Relaxed structures: Rh

In pure Rh, one Rh atom in 27 was replaced by Mn or Sn. All runs used one cell of 27 atoms, in which the atoms and the lattice relaxed.

Mn substituting for Rh in Rh (Fm-3m), 1 in 27, spin-polarized, relaxed in r2SCAN (VASP):
{"group": "Fm-3m", "cell": {"a": 11.414}, "sites": [["Mn", "4a", 0, 0, 0], ["Rh", "24e", 0, 0, 0.3329], ["Rh", "32f", 0.1668, 0.1668, 0.3332], ["Rh", "48h", 0, 0.166, 0.166]]}

Mn substituting for Rh in Rh (Fm-3m), 1 in 27, spin-polarized, relaxed in PBEsol (VASP):
{"group": "Fm-3m", "cell": {"a": 11.323}, "sites": [["Mn", "4a", 0, 0, 0], ["Rh", "24e", 0, 0, 0.3331], ["Rh", "32f", 0.1668, 0.1668, 0.3332], ["Rh", "48h", 0, 0.1652, 0.1652]]}

Sn substituting for Rh in Rh (Fm-3m), 1 in 27, relaxed in r2SCAN (VASP):
{"group": "Fm-3m", "cell": {"a": 11.472}, "sites": [["Rh", "24e", 0, 0, 0.333], ["Rh", "32f", 0.1669, 0.1669, 0.3331], ["Rh", "48h", 0, 0.1681, 0.1681], ["Sn", "4a", 0, 0, 0]]}

Sn substituting for Rh in Rh (Fm-3m), 1 in 27, relaxed in PBEsol (VASP):
{"group": "Fm-3m", "cell": {"a": 11.396}, "sites": [["Rh", "24e", 0, 0, 0.333], ["Rh", "32f", 0.1669, 0.1669, 0.3331], ["Rh", "48h", 0, 0.1684, 0.1684], ["Sn", "4a", 0, 0, 0]]}
